Relaxed structures: NbReSi

Films of NbReSi with (10-10) faces were cut to different thicknesses. Each has the bulk's composition, and bare surfaces. Indices refer to the conventional cell of the ordered crystal (P-62m). The in-plane lattice was held at the bulk's, and all atoms relaxed.

The (10-10) surface of NbReSi (P-62m), 5.9 Å film, relaxed in PBEsol (VASP):
9
Lattice="3.2783 0 0 0 6.8194 0 0 0 17.7433" pbc="T T F"
Nb 1.639 4.777 6.71
Si 0 0.086 6.759
Re 0 2.549 7.35
Nb 1.639 0.574 8.872
Si 1.639 3.287 8.872
Re 0 5.183 8.872
Re 0 2.549 10.393
Si 0 0.086 10.984
Nb 1.639 4.777 11.034

The (10-10) surface of NbReSi (P-62m), 11.8 Å film, relaxed in PBEsol (VASP):
18
Lattice="3.2783 0 0 0 6.8194 0 0 0 23.649" pbc="T T F"
Si 0 0.105 6.713
Nb 1.639 4.818 6.71
Re 0 2.524 7.387
Nb 1.639 0.619 8.813
Re 0 5.161 8.843
Si 1.639 3.336 8.865
Re 0 2.526 10.428
Si 0 0.008 10.818
Nb 1.639 4.77 11.227
Nb 1.639 1.361 12.422
Si 0 3.418 12.832
Re 0 5.936 13.221
Re 0 1.752 14.806
Nb 1.639 4.029 14.836
Si 1.639 6.745 14.784
Re 0 5.933 16.262
Nb 1.639 1.408 16.939
Si 0 3.515 16.936

The (10-10) surface of NbReSi (P-62m), 17.7 Å film, relaxed in PBEsol (VASP):
27
Lattice="3.2783 0 0 0 6.8194 0 0 0 29.5548" pbc="T T F"
Si 0 0.112 6.723
Nb 1.639 4.825 6.712
Re 0 2.536 7.387
Nb 1.639 0.627 8.82
Si 1.639 3.344 8.864
Re 0 5.167 8.852
Re 0 2.527 10.424
Si 0 0.005 10.827
Nb 1.639 4.763 11.229
Nb 1.639 1.37 12.412
Si 0 3.408 12.815
Re 0 5.931 13.25
Re 0 1.746 14.777
Nb 1.639 4.061 14.777
Si 1.639 6.798 14.777
Re 0 5.931 16.305
Si 0 3.408 16.74
Nb 1.639 1.37 17.143
Nb 1.639 4.763 18.325
Si 0 0.005 18.727
Re 0 2.527 19.13
Nb 1.639 0.627 20.734
Si 1.639 3.344 20.691
Re 0 5.167 20.702
Re 0 2.536 22.168
Si 0 0.112 22.832
Nb 1.639 4.825 22.842
